Relaxed structures: MnCoPd2

Films of MnCoPd2 with (110) faces were cut to different thicknesses. Each has the bulk's composition, and bare surfaces. Indices refer to the conventional cell of the ordered crystal (Pmmm). On the tetragonal axes of the simpler crystal in which Mn and Co aren't told apart, (110) is of the type {101}. The in-plane lattice was held at the bulk's, and all atoms relaxed.

The (110) surface of MnCoPd2 (Pmmm), 8.9 Å film, spin-polarized, relaxed in PBE (Quantum ESPRESSO):
16
Lattice="5.4801 0 0 0 4.6399 0 0 0 19.6672" pbc="T T F"
Mn 2.74 3.174 6.44
Pd 1.352 0.819 6.455
Pd 4.128 0.819 6.455
Co 0 3.056 6.705
Co 0 1.527 8.552
Mn 2.74 1.453 8.622
Pd 1.343 3.818 8.815
Pd 4.138 3.818 8.815
Pd 1.343 1.828 10.852
Pd 4.138 1.828 10.852
Mn 2.74 4.193 11.045
Co 0 4.12 11.115
Co 0 2.59 12.962
Pd 1.352 0.188 13.212
Pd 4.128 0.188 13.212
Mn 2.74 2.472 13.227
